Zr4CoAg (I422)

This crystal was modelled from Zr4CoAu (I422; itself made from Hf2Ni by substitution) by replacing Au by Ag.

How was it computed?
Structure relaxed by PBE in the program Quantum ESPRESSO. Relaxed separately: the machine-learned potential MACE-MPA-0.

Computing times, on virtual CPUs of a shared server
Method | k-points | One run
PBE (Quantum ESPRESSO) | 8×8×8 | 1.7 min on 8 CPUs
MACE-MPA-0 | n/a | under 1 s on 1 CPU
One run is the wall time to compute the 6-atom cell from scratch, at fixed geometry with those k-points, plus any analysis of its bands, orbitals and charges, which differs between methods.

The density of states is a broadened average over interpolated bands, and can be 20% or more from the value at the Fermi level itself. The properties listed below are for a state with no moment on Co.

Where are the atoms?
The crystal is tetragonal (I422). Its primitive cell in extended XYZ format, in Å:
6
Lattice="-3.3421 2.6585 -3.3421 3.3421 2.6585 3.3421 3.3421 -2.6585 -3.3421" pbc="T T T"
Co 0 2.658 0
Zr 1.065 1.329 -2.277
Zr 2.277 1.329 1.065
Zr -1.065 1.329 -4.407
Zr 4.407 1.329 -1.065
Ag 0 0 0

What does the calculation predict?
Method | Formation energy (eV/atom) | Volume per atom (Å³) | Bulk modulus (GPa) | Density of states at E_F (states/eV per atom)
PBE | −0.062 | 19.80 | n/a | 1.30
MACE-MPA-0 | −0.059 | 20.02 | 113 | n/a

It has no band gap in PBE, and the states at the Fermi level are mainly Zr d.

What is known of its stability?
At 0 K, MACE-MPA-0 finds no imaginary vibration in a supercell of 48 atoms.